Relaxed structures: RhPdCu6

One point defect at a time was put into RhPdCu6: Cu vacancy (next to 8 Cu and 4 Rh); Rh-on-Cu antisite (next to 8 Cu, 2 Pd and 2 Rh). The perfect cell has 32 atoms. Its lattice was held, and the atoms relaxed.

RhPdCu6 (P4/mmm), relaxed in PBEsol:
{"group": "P4/mmm", "cell": {"a": 3.636, "c": 7.318}, "sites": [["Cu", "1c", 0.5, 0.5, 0], ["Cu", "1d", 0.5, 0.5, 0.5], ["Cu", "4i", 0, 0.5, 0.2483], ["Pd", "1b", 0, 0, 0.5], ["Rh", "1a", 0, 0, 0]]}

A neutral Cu vacancy (next to 8 Cu and 4 Rh) in RhPdCu6 (P4/mmm), 32-atom cell, relaxed in r2SCAN:
{"group": "I4/mmm", "cell": {"a": 7.297, "c": 14.742}, "sites": [["Cu", "2a", 0, 0, 0], ["Cu", "4c", 0, 0.5, 0], ["Cu", "4d", 0, 0.5, 0.25], ["Cu", "4e", 0, 0, 0.2497], ["Cu", "16n", 0, 0.2483, 0.3759], ["Cu", "16n", 0, 0.2506, 0.123], ["Pd", "8f", 0.25, 0.25, 0.25], ["Rh", "8h", 0.2441, 0.2441, 0.5]]}

A neutral Cu vacancy (next to 8 Cu and 4 Rh) in RhPdCu6 (P4/mmm), 32-atom cell, relaxed in PBEsol:
{"group": "I4/mmm", "cell": {"a": 7.272, "c": 14.635}, "sites": [["Cu", "2b", 0, 0, 0.5], ["Cu", "4c", 0, 0.5, 0], ["Cu", "4d", 0, 0.5, 0.25], ["Cu", "4e", 0, 0, 0.2505], ["Cu", "16n", 0, 0.2481, 0.1241], ["Cu", "16n", 0, 0.2508, 0.3769], ["Pd", "8f", 0.25, 0.25, 0.25], ["Rh", "8h", 0.2442, 0.2442, 0]]}

A neutral Rh-on-Cu antisite (next to 8 Cu, 2 Pd and 2 Rh) in RhPdCu6 (P4/mmm), 32-atom cell, relaxed in r2SCAN:
32
Lattice="0 7.2974 0 -7.2974 0 0 3.6487 3.6487 7.3712" pbc="T T T"
Rh -3.649 3.666 0
Rh -3.649 7.28 0
Cu -3.649 1.824 1.821
Rh 0 1.824 1.793
Cu -5.466 3.668 1.831
Cu -1.832 3.668 1.831
Cu -3.649 5.473 1.833
Cu 0 5.473 1.843
Cu -5.466 7.278 1.831
Cu -1.832 7.278 1.831
Cu -1.815 1.824 3.678
Cu 1.815 1.824 3.678
Pd -3.649 3.649 3.686
Pd 0 3.684 3.726
Cu -5.462 5.473 3.7
Cu -1.835 5.473 3.7
Pd -3.649 7.297 3.686
Pd 0 7.262 3.726
Cu -1.829 3.647 5.544
Cu 1.829 3.647 5.544
Cu -3.649 5.473 5.548
Cu -1.829 7.299 5.544
Cu 1.829 7.299 5.544
Cu -3.649 9.122 5.511
Cu 0 9.122 5.541
Cu 0 5.473 5.574
Cu -1.807 5.473 7.355
Cu 1.807 5.473 7.355
Rh -3.649 7.327 7.354
Cu -1.829 9.122 7.36
Cu 1.829 9.122 7.36
Rh -3.649 10.917 7.354

A neutral Rh-on-Cu antisite (next to 8 Cu, 2 Pd and 2 Rh) in RhPdCu6 (P4/mmm), 32-atom cell, relaxed in PBEsol:
32
Lattice="0 7.2716 0 -7.2716 0 0 3.6358 3.6358 7.3177" pbc="T T T"
Cu -3.636 1.818 1.81
Rh 0 1.818 1.783
Cu -5.447 3.653 1.819
Cu -1.825 3.653 1.819
Cu -3.636 5.454 1.821
Cu 0 5.454 1.83
Cu -5.447 7.254 1.819
Cu -1.825 7.254 1.819
Cu -1.811 1.818 3.653
Cu 1.811 1.818 3.653
Pd -3.636 3.638 3.659
Pd 0 3.667 3.697
Cu -5.445 5.454 3.673
Cu -1.826 5.454 3.673
Pd 0 7.241 3.697
Pd -3.636 7.27 3.659
Cu -1.823 3.634 5.502
Cu 1.823 3.634 5.502
Cu -3.636 5.454 5.506
Cu 0 5.454 5.53
Cu -1.823 7.273 5.502
Cu 1.823 7.273 5.502
Cu -3.636 9.089 5.472
Cu 0 9.089 5.499
Cu -1.801 5.454 7.303
Cu 1.801 5.454 7.303
Rh -3.636 7.297 7.302
Rh 0 7.288 7.317
Cu -1.823 9.089 7.306
Cu 1.823 9.089 7.306
Rh -3.636 10.881 7.302
Rh 0 10.891 7.317
